Relaxed structures: Pu2Pd2In

Films of Pu2Pd2In with (100) faces were cut to different thicknesses. Each has the bulk's composition, and bare surfaces. Indices refer to the conventional cell of the ordered crystal (P4/mbm). The in-plane lattice was held at the bulk's, and all atoms relaxed.

Pu2Pd2In (P4/mbm), spin-polarized, not the ground state, relaxed in LDA:
{"group": "P4/mbm", "cell": {"a": 7.344, "c": 3.86}, "sites": [["In", "2a", 0, 0, 0], ["Pd", "4g", 0.1314, 0.6314, 0], ["Pu", "4h", 0.1716, 0.3284, 0.5]]}

The (100) surface of Pu2Pd2In (P4/mbm), 3.7 Å film, spin-polarized, not the ground state, relaxed in LDA:
5
Lattice="7.3439 0 0 0 3.86 0 0 0 15.5581" pbc="T T F"
Pu 2.652 1.93 6.472
Pd 4.833 0 7.097
In 0 0 7.779
Pd 2.511 0 8.462
Pu 4.692 1.93 9.086

The (100) surface of Pu2Pd2In (P4/mbm), 7.4 Å film, spin-polarized, not the ground state, relaxed in LDA:
10
Lattice="7.3439 0 0 0 3.86 0 0 0 19.2732" pbc="T T F"
Pu 2.544 1.93 6.654
Pd 4.68 0 6.94
In 7.302 0 7.754
Pd 2.621 0 8.756
Pu 4.885 1.93 9.05
Pu 1.213 1.93 10.223
Pd 6.293 0 10.518
In 3.63 0 11.519
Pd 1.008 0 12.334
Pu 6.216 1.93 12.619

The (100) surface of Pu2Pd2In (P4/mbm), 11.1 Å film, spin-polarized, not the ground state, relaxed in LDA:
15
Lattice="7.3439 0 0 0 3.86 0 0 0 22.9883" pbc="T T F"
Pu 2.612 1.93 6.674
Pd 4.741 0 6.969
In 0.022 0 7.777
Pd 2.68 0 8.777
Pu 4.956 1.93 9.085
Pu 1.25 1.93 10.246
Pd 6.379 0 10.516
In 3.672 0 11.494
Pd 0.965 0 12.473
Pu 6.094 1.93 12.742
Pu 2.388 1.93 13.903
Pd 4.664 0 14.212
In 7.322 0 15.211
Pd 2.603 0 16.02
Pu 4.732 1.93 16.314
